Relaxed structures: B4N3As

In B4N3As, every As atom was replaced by P or Sb. Each began in the structure of B4N3As, and the atoms and the lattice relaxed within its symmetry.

B4N3As (Amm2), unstable to distortion according to a learned potential, relaxed in r2SCAN (VASP):
{"group": "Amm2", "cell": {"a": 2.776, "b": 5.661, "c": 7.963}, "sites": [["As", "2a", 0, 0, 0.8737], ["B", "2b", 0.5, 0, 0.0305], ["B", "2b", 0.5, 0, 0.4938], ["B", "4d", 0, 0.2237, 0.2377], ["N", "2a", 0, 0, 0.3716], ["N", "4e", 0.5, 0.2396, 0.1274]]}

B4N3As (Amm2), unstable to distortion according to a learned potential, relaxed in PBEsol (GPAW):
{"group": "Amm2", "cell": {"a": 2.758, "b": 5.646, "c": 7.94}, "sites": [["As", "2a", 0, 0, 0.8727], ["B", "2b", 0.5, 0, 0.0323], ["B", "2b", 0.5, 0, 0.4944], ["B", "4d", 0, 0.2221, 0.2371], ["N", "2a", 0, 0, 0.3718], ["N", "4e", 0.5, 0.2401, 0.1274]]}

B4N3As (Amm2), unstable to distortion according to a learned potential, relaxed in LDA (Quantum ESPRESSO):
{"group": "Amm2", "cell": {"a": 2.744, "b": 5.612, "c": 7.895}, "sites": [["As", "2a", 0, 0, 0.8727], ["B", "2b", 0.5, 0, 0.0323], ["B", "2b", 0.5, 0, 0.4947], ["B", "4d", 0, 0.222, 0.237], ["N", "2a", 0, 0, 0.3717], ["N", "4e", 0.5, 0.2401, 0.1273]]}

B4N3P (Amm2), relaxed in r2SCAN (VASP):
{"group": "Amm2", "cell": {"a": 2.73, "b": 5.525, "c": 7.796}, "sites": [["B", "2b", 0.5, 0, 0.0242], ["B", "2b", 0.5, 0, 0.4965], ["B", "4d", 0, 0.2296, 0.24], ["N", "2a", 0, 0, 0.3721], ["N", "4e", 0.5, 0.2451, 0.1259], ["P", "2a", 0, 0, 0.8754]]}

B4N3P (Amm2), relaxed in LDA (Quantum ESPRESSO):
{"group": "Amm2", "cell": {"a": 2.702, "b": 5.475, "c": 7.729}, "sites": [["B", "2b", 0.5, 0, 0.0254], ["B", "2b", 0.5, 0, 0.4969], ["B", "4d", 0, 0.2285, 0.2394], ["N", "2a", 0, 0, 0.372], ["N", "4e", 0.5, 0.2455, 0.1259], ["P", "2a", 0, 0, 0.875]]}

B4N3Sb (Amm2), unstable to distortion according to a learned potential, relaxed in r2SCAN (VASP):
{"group": "Amm2", "cell": {"a": 2.64, "b": 7.632, "c": 8.746}, "sites": [["B", "2b", 0.5, 0, 0.0641], ["B", "2b", 0.5, 0, 0.4638], ["B", "4d", 0, 0.2385, 0.1938], ["N", "2a", 0, 0, 0.4529], ["N", "4e", 0.5, 0.1715, 0.1509], ["Sb", "2a", 0, 0, 0.8296]]}

B4N3Sb (Amm2), unstable to distortion according to a learned potential, relaxed in PBEsol (GPAW):
{"group": "Amm2", "cell": {"a": 2.644, "b": 7.627, "c": 8.489}, "sites": [["B", "2b", 0.5, 0, 0.0626], ["B", "2b", 0.5, 0, 0.4735], ["B", "4d", 0, 0.2391, 0.1934], ["N", "2a", 0, 0, 0.4506], ["N", "4e", 0.5, 0.1718, 0.1497], ["Sb", "2a", 0, 0, 0.8272]]}

B4N3Sb (Amm2), held on the lattice of B4N3As, relaxed in r2SCAN (VASP):
{"group": "Amm2", "cell": {"a": 2.775, "b": 5.66, "c": 7.964}, "sites": [["B", "2b", 0.5, 0, 0.0467], ["B", "2b", 0.5, 0, 0.4949], ["B", "4d", 0, 0.2051, 0.2311], ["N", "2a", 0, 0, 0.3738], ["N", "4e", 0.5, 0.2362, 0.1285], ["Sb", "2a", 0, 0, 0.8656]]}

B4N3Sb (Amm2), held on the lattice of B4N3As, relaxed in PBEsol (GPAW):
{"group": "Amm2", "cell": {"a": 2.758, "b": 5.647, "c": 7.941}, "sites": [["B", "2b", 0.5, 0, 0.0478], ["B", "2b", 0.5, 0, 0.4962], ["B", "4d", 0, 0.2042, 0.2306], ["N", "2a", 0, 0, 0.3741], ["N", "4e", 0.5, 0.2385, 0.1279], ["Sb", "2a", 0, 0, 0.8649]]}
